Relaxed structures: NbCr2

A uniaxial stress strained NbCr2 along [001]. Positive strain is tensile. The atoms and the rest of the lattice relaxed, so that the only stress is the imposed one.

NbCr2 (Fd-3m), relaxed in MS-B86bl (VASP):
{"group": "Fd-3m", "origin": 2, "cell": {"a": 6.887}, "sites": [["Cr", "16c", 0, 0, 0], ["Nb", "8b", 0.125, 0.125, 0.625]]}

NbCr2 (Fd-3m), relaxed in HISS+SOC (our DFT code):
{"group": "Fd-3m", "origin": 2, "cell": {"a": 6.855}, "sites": [["Cr", "16d", 0, 0, 0.5], ["Nb", "8a", 0.125, 0.125, 0.125]]}

NbCr2 (Fd-3m), -1.6% uniaxial strain along [001], relaxed in r2SCAN (our DFT code):
{"group": "I4_1/amd", "origin": 2, "cell": {"a": 4.922, "c": 6.803}, "sites": [["Cr", "8d", 0, 0, 0.5], ["Nb", "4a", 0, 0.25, 0.875]]}

NbCr2 (Fd-3m), -1.6% uniaxial strain along [001], relaxed in PBEsol (our DFT code):
{"group": "I4_1/amd", "origin": 2, "cell": {"a": 4.889, "c": 6.76}, "sites": [["Cr", "8c", 0, 0, 0], ["Nb", "4b", 0, 0.25, 0.375]]}

NbCr2 (Fd-3m), -1.6% uniaxial strain along [001], relaxed in AM05 (VASP):
{"group": "I4_1/amd", "origin": 2, "cell": {"a": 4.881, "c": 6.749}, "sites": [["Cr", "8c", 0, 0, 0], ["Nb", "4b", 0, 0.25, 0.375]]}

NbCr2 (Fd-3m), -1.6% uniaxial strain along [001], relaxed in LAK (VASP):
{"group": "I4_1/amd", "origin": 2, "cell": {"a": 4.982, "c": 6.886}, "sites": [["Cr", "8d", 0, 0, 0.5], ["Nb", "4a", 0, 0.25, 0.875]]}

NbCr2 (Fd-3m), -1.6% uniaxial strain along [001], relaxed in MS-B86bl (VASP):
{"group": "I4_1/amd", "origin": 2, "cell": {"a": 4.905, "c": 6.776}, "sites": [["Cr", "8d", 0, 0, 0.5], ["Nb", "4a", 0, 0.25, 0.875]]}

NbCr2 (Fd-3m), -1.6% uniaxial strain along [001], relaxed in HSE06 (our DFT code):
{"group": "I4_1/amd", "origin": 2, "cell": {"a": 4.896, "c": 6.76}, "sites": [["Cr", "8c", 0, 0, 0], ["Nb", "4b", 0, 0.25, 0.375]]}

NbCr2 (Fd-3m), -1.6% uniaxial strain along [001], relaxed in HISS+SOC (our DFT code):
{"group": "I4_1/amd", "origin": 2, "cell": {"a": 4.896, "c": 6.745}, "sites": [["Cr", "8d", 0, 0, 0.5], ["Nb", "4a", 0, 0.25, 0.875]]}

NbCr2 (Fd-3m), -0.8% uniaxial strain along [001], relaxed in r2SCAN (our DFT code):
{"group": "I4_1/amd", "origin": 2, "cell": {"a": 4.905, "c": 6.859}, "sites": [["Cr", "8d", 0, 0, 0.5], ["Nb", "4a", 0, 0.25, 0.875]]}

NbCr2 (Fd-3m), -0.8% uniaxial strain along [001], relaxed in PBEsol (our DFT code):
{"group": "I4_1/amd", "origin": 2, "cell": {"a": 4.873, "c": 6.815}, "sites": [["Cr", "8d", 0, 0, 0.5], ["Nb", "4a", 0, 0.25, 0.875]]}

NbCr2 (Fd-3m), -0.8% uniaxial strain along [001], relaxed in AM05 (VASP):
{"group": "I4_1/amd", "origin": 2, "cell": {"a": 4.865, "c": 6.804}, "sites": [["Cr", "8c", 0, 0, 0], ["Nb", "4b", 0, 0.25, 0.375]]}

NbCr2 (Fd-3m), -0.8% uniaxial strain along [001], relaxed in LAK (VASP):
{"group": "I4_1/amd", "origin": 2, "cell": {"a": 4.965, "c": 6.942}, "sites": [["Cr", "8c", 0, 0, 0], ["Nb", "4b", 0, 0.25, 0.375]]}

NbCr2 (Fd-3m), -0.8% uniaxial strain along [001], relaxed in MS-B86bl (VASP):
{"group": "I4_1/amd", "origin": 2, "cell": {"a": 4.887, "c": 6.831}, "sites": [["Cr", "8d", 0, 0, 0.5], ["Nb", "4a", 0, 0.25, 0.875]]}

NbCr2 (Fd-3m), -0.8% uniaxial strain along [001], relaxed in HSE06 (our DFT code):
{"group": "I4_1/amd", "origin": 2, "cell": {"a": 4.876, "c": 6.815}, "sites": [["Cr", "8d", 0, 0, 0.5], ["Nb", "4a", 0, 0.25, 0.875]]}

NbCr2 (Fd-3m), -0.8% uniaxial strain along [001], relaxed in HISS+SOC (our DFT code):
{"group": "I4_1/amd", "origin": 2, "cell": {"a": 4.869, "c": 6.8}, "sites": [["Cr", "8d", 0, 0, 0.5], ["Nb", "4a", 0, 0.25, 0.875]]}

NbCr2 (Fd-3m), +0.8% uniaxial strain along [001], relaxed in r2SCAN (our DFT code):
{"group": "I4_1/amd", "origin": 2, "cell": {"a": 4.874, "c": 6.969}, "sites": [["Cr", "8c", 0, 0, 0], ["Nb", "4b", 0, 0.25, 0.375]]}

NbCr2 (Fd-3m), +0.8% uniaxial strain along [001], relaxed in PBEsol (our DFT code):
{"group": "I4_1/amd", "origin": 2, "cell": {"a": 4.843, "c": 6.925}, "sites": [["Cr", "8c", 0, 0, 0], ["Nb", "4b", 0, 0.25, 0.375]]}

NbCr2 (Fd-3m), +0.8% uniaxial strain along [001], relaxed in AM05 (VASP):
{"group": "I4_1/amd", "origin": 2, "cell": {"a": 4.835, "c": 6.914}, "sites": [["Cr", "8c", 0, 0, 0], ["Nb", "4b", 0, 0.25, 0.375]]}

NbCr2 (Fd-3m), +0.8% uniaxial strain along [001], relaxed in LAK (VASP):
{"group": "I4_1/amd", "origin": 2, "cell": {"a": 4.933, "c": 7.054}, "sites": [["Cr", "8c", 0, 0, 0], ["Nb", "4b", 0, 0.25, 0.375]]}

NbCr2 (Fd-3m), +0.8% uniaxial strain along [001], relaxed in MS-B86bl (VASP):
{"group": "I4_1/amd", "origin": 2, "cell": {"a": 4.853, "c": 6.941}, "sites": [["Cr", "8c", 0, 0, 0], ["Nb", "4b", 0, 0.25, 0.375]]}

NbCr2 (Fd-3m), +0.8% uniaxial strain along [001], relaxed in HSE06 (our DFT code):
{"group": "I4_1/amd", "origin": 2, "cell": {"a": 4.84, "c": 6.925}, "sites": [["Cr", "8c", 0, 0, 0], ["Nb", "4b", 0, 0.25, 0.375]]}

NbCr2 (Fd-3m), +0.8% uniaxial strain along [001], relaxed in HISS+SOC (our DFT code):
{"group": "I4_1/amd", "origin": 2, "cell": {"a": 4.827, "c": 6.91}, "sites": [["Cr", "8c", 0, 0, 0], ["Nb", "4b", 0, 0.25, 0.375]]}

NbCr2 (Fd-3m), +1.6% uniaxial strain along [001], relaxed in r2SCAN (our DFT code):
{"group": "I4_1/amd", "origin": 2, "cell": {"a": 4.859, "c": 7.025}, "sites": [["Cr", "8c", 0, 0, 0], ["Nb", "4b", 0, 0.25, 0.375]]}

NbCr2 (Fd-3m), +1.6% uniaxial strain along [001], relaxed in PBEsol (our DFT code):
{"group": "I4_1/amd", "origin": 2, "cell": {"a": 4.829, "c": 6.98}, "sites": [["Cr", "8c", 0, 0, 0], ["Nb", "4b", 0, 0.25, 0.375]]}

NbCr2 (Fd-3m), +1.6% uniaxial strain along [001], relaxed in AM05 (VASP):
{"group": "I4_1/amd", "origin": 2, "cell": {"a": 4.821, "c": 6.969}, "sites": [["Cr", "8c", 0, 0, 0], ["Nb", "4b", 0, 0.25, 0.375]]}

NbCr2 (Fd-3m), +1.6% uniaxial strain along [001], relaxed in LAK (VASP):
{"group": "I4_1/amd", "origin": 2, "cell": {"a": 4.918, "c": 7.11}, "sites": [["Cr", "8c", 0, 0, 0], ["Nb", "4b", 0, 0.25, 0.375]]}

NbCr2 (Fd-3m), +1.6% uniaxial strain along [001], relaxed in MS-B86bl (VASP):
{"group": "I4_1/amd", "origin": 2, "cell": {"a": 4.837, "c": 6.996}, "sites": [["Cr", "8c", 0, 0, 0], ["Nb", "4b", 0, 0.25, 0.375]]}

NbCr2 (Fd-3m), +1.6% uniaxial strain along [001], relaxed in HSE06 (our DFT code):
{"group": "I4_1/amd", "origin": 2, "cell": {"a": 4.824, "c": 6.98}, "sites": [["Cr", "8c", 0, 0, 0], ["Nb", "4b", 0, 0.25, 0.375]]}

NbCr2 (Fd-3m), +1.6% uniaxial strain along [001], relaxed in HISS+SOC (our DFT code):
{"group": "I4_1/amd", "origin": 2, "cell": {"a": 4.81, "c": 6.965}, "sites": [["Cr", "8c", 0, 0, 0], ["Nb", "4b", 0, 0.25, 0.375]]}

NbCr2 (Fd-3m), +1.6% uniaxial strain along [001], other dimensions held, relaxed in r2SCAN (our DFT code):
{"group": "I4_1/amd", "origin": 2, "cell": {"a": 4.889, "c": 7.025}, "sites": [["Cr", "8c", 0, 0, 0], ["Nb", "4b", 0, 0.25, 0.375]]}

NbCr2 (Fd-3m), +1.6% uniaxial strain along [001], other dimensions held, relaxed in PBEsol (our DFT code):
{"group": "I4_1/amd", "origin": 2, "cell": {"a": 4.858, "c": 6.98}, "sites": [["Cr", "8c", 0, 0, 0], ["Nb", "4b", 0, 0.25, 0.375]]}

NbCr2 (Fd-3m), +1.6% uniaxial strain along [001], other dimensions held, relaxed in AM05 (VASP):
{"group": "I4_1/amd", "origin": 2, "cell": {"a": 4.85, "c": 6.969}, "sites": [["Cr", "8c", 0, 0, 0], ["Nb", "4b", 0, 0.25, 0.375]]}

NbCr2 (Fd-3m), +1.6% uniaxial strain along [001], other dimensions held, relaxed in LAK (VASP):
{"group": "I4_1/amd", "origin": 2, "cell": {"a": 4.949, "c": 7.11}, "sites": [["Cr", "8c", 0, 0, 0], ["Nb", "4b", 0, 0.25, 0.375]]}

NbCr2 (Fd-3m), +1.6% uniaxial strain along [001], other dimensions held, relaxed in MS-B86bl (VASP):
{"group": "I4_1/amd", "origin": 2, "cell": {"a": 4.869, "c": 6.996}, "sites": [["Cr", "8c", 0, 0, 0], ["Nb", "4b", 0, 0.25, 0.375]]}

NbCr2 (Fd-3m), +1.6% uniaxial strain along [001], other dimensions held, relaxed in HSE06 (our DFT code):
{"group": "I4_1/amd", "origin": 2, "cell": {"a": 4.858, "c": 6.98}, "sites": [["Cr", "8c", 0, 0, 0], ["Nb", "4b", 0, 0.25, 0.375]]}

NbCr2 (Fd-3m), +1.6% uniaxial strain along [001], other dimensions held, relaxed in HISS+SOC (our DFT code):
{"group": "I4_1/amd", "origin": 2, "cell": {"a": 4.847, "c": 6.965}, "sites": [["Cr", "8c", 0, 0, 0], ["Nb", "4b", 0, 0.25, 0.375]]}
